Magnetic moments of SrCrNiO4 (Pmmn)

The starting structure is that of BaCr2O4 (Pmmn), with the Cr on one of its sites replaced by Ni, and Ba replaced by Sr.

VASP relaxed the atoms and the lattice in PBE+U, with PBE PAW potentials (O, Cr_pv, Ni_pv, Sr_sv), a 520 eV cutoff, Gaussian smearing of 0.05 eV, U = 3.7 eV on Cr d, U = 6.2 eV on Ni d and 4×2×5 k-points along the computed cell's own vectors. r2SCAN was run once at that geometry, with no U, from the same starting spins. Its potential for Cr has the 3p shell in the core. The spins are collinear and spin–orbit coupling is left out, so no moment has an orbital part. An atom's moment is the part within a sphere round it, so the atoms' moments needn't add up to the cell's. In a test, such moments on V to Ni lay typically 0.2 to 0.4 μB from measured ordered moments. In a test, a search of spin orders like the one below ended with antiparallel spins for three in four known antiferromagnets, and with parallel ones for seven in eight ferromagnets.

Computing times, on virtual CPUs of a shared server
Method | k-points | Work | Runs | Total CPU time
PBE+U (VASP) | 4×2×5 | 1 cell of 28 atoms, relaxed | 16 | 50 h
r2SCAN (VASP) | 4×2×5 | 1 cell of 28 atoms, fixed geometry | 1 | 3.4 h
A total includes any relaxation, mostly from another method's geometry, and further runs for band edges, spin states, other properties or references, whose cells and meshes can differ.

The PBE+U formation energy is against the pure elements, each relaxed by the same method but with no U on Cr or Ni. It includes the fitted corrections of Wang et al. (2021) that the Materials Project uses: −0.687 eV for each O, −1.999 eV for each Cr and −2.541 eV for each Ni. In a test on known compounds, such values lay typically 0.05 eV per atom from measured enthalpies, and over 0.18 in one case of ten. It doesn't show whether the crystal is stable against other compounds.

Net spin moment of the 28-atom cell: PBE+U gives 16.00 μB, r2SCAN gives 11.51 μB
Formation energy: PBE+U gives −2.174 eV/atom
Volume: PBE+U gives 12.82 Å³ per atom

In PBE+U the state given has parallel spins, and a gap at the computed k-points. Its spins started with sizes of 4 μB on Cr and 1 μB on Ni. The crystal was first relaxed from a start with parallel spins, and two other patterns of signs were then tried at that geometry. The first state is the one given. The nearest other had antiparallel spins that cancel, and lay 147 meV per atom of Cr or Ni above it. An order that wasn't tried may lie lower. The relaxation kept the symmetry of the atoms and their starting spins. Any distortions of under 0.02 Å were then averaged out. r2SCAN reached another spin state than PBE+U did.

The crystal is orthorhombic (Pmmn). Its 28-atom cell in extended XYZ format, in Å:
28
Lattice="5.9814 0 0 0 11.5927 0 0 0 5.1779" pbc="T T T"
O 2.991 1.813 1.789
O 2.991 9.78 1.789
O 0 3.983 3.389
O 0 7.61 3.389
O 2.991 3.883 3.373
O 2.991 7.71 3.373
O 0 1.913 1.805
O 0 9.679 1.805
O 1.533 3.996 0.97
O 4.448 7.597 0.97
O 4.524 1.8 4.207
O 1.458 9.792 4.207
O 1.458 1.8 4.207
O 4.524 9.792 4.207
O 4.448 3.996 0.97
O 1.533 7.597 0.97
Cr 1.495 2.898 2.589
Cr 4.486 8.695 2.589
Cr 4.486 2.898 2.589
Cr 1.495 8.695 2.589
Ni 0 3.015 5.146
Ni 0 8.578 5.146
Ni 2.991 2.782 0.032
Ni 2.991 8.811 0.032
Sr 0 5.796 1.822
Sr 2.991 0 3.356
Sr 0 0 0.157
Sr 2.991 5.796 5.021

Spin moments in μB, in the same order of atoms:
PBE+U: 0.03 0.03 0.03 0.03 −0.06 −0.06 −0.06 −0.06 −0.01 −0.01 −0.01 −0.01 −0.01 −0.01 −0.01 −0.01 2.26 2.26 2.26 2.26 1.74 1.74 1.74 1.74 0.02 0.02 0.00 0.00
r2SCAN: 0.05 0.05 0.05 0.05 −0.04 −0.04 −0.04 −0.04 −0.04 −0.04 −0.04 −0.04 −0.04 −0.04 −0.04 −0.04 2.58 2.58 2.58 2.58 0.29 0.29 0.29 0.29 0.00 0.00 0.00 0.00